Relaxed structures: Ag2Sn

Films of Ag2Sn with (100) faces were cut to different thicknesses. Each has the bulk's composition, and bare surfaces. The in-plane lattice was held at the bulk's, and all atoms relaxed.

Ag2Sn (I4/mmm), relaxed in r2SCAN:
{"group": "I4/mmm", "cell": {"a": 3.694, "c": 8.757}, "sites": [["Ag", "4e", 0, 0, 0.3298], ["Sn", "2a", 0, 0, 0]]}

Ag2Sn (I4/mmm), relaxed in PBEsol:
{"group": "I4/mmm", "cell": {"a": 3.64, "c": 8.688}, "sites": [["Ag", "4e", 0, 0, 0.3299], ["Sn", "2a", 0, 0, 0]]}

The (100) surface of Ag2Sn (I4/mmm), 3.6 Å film, relaxed in r2SCAN:
6
Lattice="8.7571 0 0 0 3.6943 0 0 0 14.8176" pbc="T T F"
Ag 1.444 1.847 6.647
Sn 4.379 1.847 6.569
Ag 7.313 1.847 6.647
Sn 0 0 8.249
Ag 2.935 0 8.17
Ag 5.822 0 8.17

The (100) surface of Ag2Sn (I4/mmm), 3.6 Å film, relaxed in PBEsol:
6
Lattice="8.6877 0 0 0 3.6403 0 0 0 14.8176" pbc="T T F"
Ag 1.435 1.82 6.644
Sn 4.344 1.82 6.573
Ag 7.252 1.82 6.644
Sn 0 0 8.245
Ag 2.908 0 8.174
Ag 5.779 0 8.174

The (100) surface of Ag2Sn (I4/mmm), 5.5 Å film, relaxed in r2SCAN:
9
Lattice="8.7571 0 0 0 3.6943 0 0 0 16.6351" pbc="T T F"
Sn 4.379 1.847 6.531
Ag 1.52 1.847 6.742
Ag 7.237 1.847 6.742
Sn 0 0 8.318
Ag 2.981 0 8.318
Ag 5.776 0 8.318
Ag 1.52 1.847 9.893
Ag 7.237 1.847 9.893
Sn 4.379 1.847 10.104

The (100) surface of Ag2Sn (I4/mmm), 5.5 Å film, relaxed in PBEsol:
9
Lattice="8.6877 0 0 0 3.6403 0 0 0 16.6351" pbc="T T F"
Sn 4.344 1.82 6.527
Ag 1.505 1.82 6.752
Ag 7.183 1.82 6.752
Sn 0 0 8.318
Ag 2.96 0 8.318
Ag 5.728 0 8.318
Ag 1.505 1.82 9.884
Ag 7.183 1.82 9.884
Sn 4.344 1.82 10.108

The (100) surface of Ag2Sn (I4/mmm), 7.3 Å film, relaxed in r2SCAN:
12
Lattice="8.7571 0 0 0 3.6943 0 0 0 18.4527" pbc="T T F"
Sn 4.379 1.847 6.509
Ag 1.529 1.847 6.66
Ag 7.228 1.847 6.66
Sn 0 0 8.173
Ag 2.954 0 8.352
Ag 5.803 0 8.352
Ag 1.424 1.847 10.101
Ag 7.333 1.847 10.101
Sn 4.379 1.847 10.28
Ag 2.849 0 11.792
Ag 5.908 0 11.792
Sn 0 0 11.943

The (100) surface of Ag2Sn (I4/mmm), 7.3 Å film, relaxed in PBEsol:
12
Lattice="8.6877 0 0 0 3.6403 0 0 0 18.4527" pbc="T T F"
Sn 4.344 1.82 6.531
Ag 1.516 1.82 6.682
Ag 7.172 1.82 6.682
Sn 0 0 8.193
Ag 2.929 0 8.369
Ag 5.759 0 8.369
Ag 1.415 1.82 10.083
Ag 7.272 1.82 10.083
Sn 4.344 1.82 10.259
Ag 2.828 0 11.771
Ag 5.86 0 11.771
Sn 0 0 11.922

The (100) surface of Ag2Sn (I4/mmm), 9.1 Å film, relaxed in r2SCAN:
15
Lattice="8.7571 0 0 0 3.6943 0 0 0 20.2703" pbc="T T F"
Sn 4.379 1.847 6.491
Ag 1.53 1.847 6.658
Ag 7.227 1.847 6.658
Sn 0 0 8.173
Ag 2.933 0 8.342
Ag 5.825 0 8.342
Ag 1.456 1.847 10.135
Sn 4.379 1.847 10.135
Ag 7.301 1.847 10.135
Ag 2.933 0 11.928
Ag 5.825 0 11.928
Sn 0 0 12.098
Ag 1.53 1.847 13.613
Ag 7.227 1.847 13.613
Sn 4.379 1.847 13.779

The (100) surface of Ag2Sn (I4/mmm), 9.1 Å film, relaxed in PBEsol:
15
Lattice="8.6877 0 0 0 3.6403 0 0 0 20.2703" pbc="T T F"
Sn 4.344 1.82 6.525
Ag 1.514 1.82 6.698
Ag 7.174 1.82 6.698
Sn 0 0 8.217
Ag 2.909 0 8.371
Ag 5.779 0 8.371
Ag 1.446 1.82 10.135
Sn 4.344 1.82 10.135
Ag 7.241 1.82 10.135
Ag 2.909 0 11.899
Ag 5.779 0 11.899
Sn 0 0 12.053
Ag 1.514 1.82 13.572
Ag 7.174 1.82 13.572
Sn 4.344 1.82 13.745
